Computed properties of Cs3KCl4 (Pm-3m)

Cs3KCl4 was derived from KCl (Fm-3m) by replacing 75% of the K by Cs in an ordered pattern.

How was it computed?
Quantum ESPRESSO relaxed the cell in PBE, with GBRV 1.5 ultrasoft PBE pseudopotentials, cutoffs of 45 Ry for the orbitals and 360 Ry for the density, and Gaussian smearing of 0.02 eV. That geometry also served for the hybrid HSE06 (VASP) and rSCAN (GPAW). A copy was also relaxed with the machine-learned potential PET-MAD-S 1.6.

Computing times, on virtual CPUs of a shared server
Method | k-points | One run
PBE (Quantum ESPRESSO) | 4×4×4 | 1.9 min on 2 CPUs
rSCAN (GPAW) | 4×4×4 | not given
HSE06 (VASP) | 2×2×2 | not given
PET-MAD-S 1.6 | n/a | under 1 s on 1 CPU
One run is the wall time to compute the 8-atom cell from scratch, at fixed geometry with those k-points, plus any analysis of its bands, orbitals and charges, which differs between methods.

Where are the atoms?
The crystal is cubic (Pm-3m). Its primitive cell in POSCAR format:
Cs3KCl4
1.0
0 0 -6.9361
0 -6.9361 0
-6.9361 0 0
Cl Cs K
4 3 1
Direct
0.5 0.5 0.5
0.5 0 0
0 0.5 0
0 0 0.5
0 0 0
0 0.5 0.5
0.5 0 0.5
0.5 0.5 0

Cs has 6 Cl at 3.47 Å; K has 6 Cl at 3.47 Å.

What does the calculation predict?
Property | Method and value
Band gap (eV) | PBE gives 4.69, HSE06 gives 5.95, rSCAN gives 5.21
Formation energy (eV/atom) | PBE gives −1.988, PET-MAD-S 1.6 gives −2.226
Volume per atom (Å³) | PBE gives 41.71, PET-MAD-S 1.6 gives 40.46
Bulk modulus (GPa) | PET-MAD-S 1.6 gives 15
Harmonic-mean electron mass (m_e) | rSCAN gives 0.447
Mean electronic permittivity | PBE gives 2.35

In PBE the gap is direct in this ordered cell; the valence edge is mainly Cl p.

What is known of its stability?
At 0 K, PBE finds a vibration that is very soft or unstable, though PBE in the program VASP finds no imaginary vibration at the zone centre. Its PBE energy of mixing from KCl and CsCl in the Fm-3m structure is +24 meV/atom.